Crystal record: Co4Hf2Si3Ge (Amm2)

This crystal was built from Co2ZrSi2 (I4/mmm) by replacing Zr by V, then replacing 25% of the Si by Ge in an ordered pattern, then replacing V by Hf.

The geometry is from r2SCAN (our DFT code, 500 eV cutoff) under symmetry constraints. Values from the hybrid HSE06 (our DFT code), PBEsol (our DFT code) and the machine-learned potential PET-OMat-S follow a separate relaxation.

Computing times, on virtual CPUs of a shared AMD EPYC server
Method | k-points | One run
r2SCAN (our DFT code) | 7×7×7 | 2.6 min on 1 CPU
r2SCAN (VASP) | 7×7×7 | not given
PBEsol (our DFT code) | 7×7×7 | 1.9 min on 1 CPU
OFR2 (VASP) | 7×7×7 | not given
HSE06 (our DFT code) | 7×7×7 | 2.9 min on 12 CPUs
PET-OMat-S | n/a | under 1 s on 1 CPU
One run is the wall time to compute the 10-atom cell from scratch, at fixed geometry with those k-points, plus any analysis of its bands, orbitals and charges, which differs between methods.

The properties listed below are for a state with no moment on Co. HSE06 tends to make a metal's bands too wide and its moments too large, so a GGA is often nearer to measurement. The density of states is a broadened average over interpolated bands, and can be 20% or more from the value at the Fermi level itself.

data_Co4Hf2Si3Ge
_symmetry_space_group_name_H-M 'Amm2'
_symmetry_Int_Tables_number 38
_cell_length_a 5.26
_cell_length_b 5.258
_cell_length_c 9.643
_cell_angle_alpha 90
_cell_angle_beta 90
_cell_angle_gamma 90
loop_
_atom_site_label
_atom_site_fract_x
_atom_site_fract_y
_atom_site_fract_z
Ge1 0 0 0.6174
Si1 0.5 0 0.1226
Si2 0.5 0 0.8806
Si3 0 0 0.373
Co1 0.2538 0.2489 0.2529
Hf1 0 0 0.9982
Hf2 0.5 0 0.4964

At 0 K, PET-OMat-S finds no imaginary vibration in a supercell of 80 atoms.

Property | Method and value
Formation energy (eV/atom) | r2SCAN gives −0.610, HSE06 gives −0.529, PBEsol gives −0.746, PET-OMat-S gives −0.666
Volume per atom (Å³) | r2SCAN gives 13.33, HSE06 gives 13.24, PBEsol gives 13.23, PET-OMat-S gives 13.65
Bulk modulus (GPa) | PET-OMat-S gives 180
Density of states at E_F (states/eV per atom) | r2SCAN gives 0.45, HSE06 gives 0.30, PBEsol gives 0.54

It has no band gap in r2SCAN, and the states at the Fermi level are mainly Co d and Hf d. It has none in HSE06 either.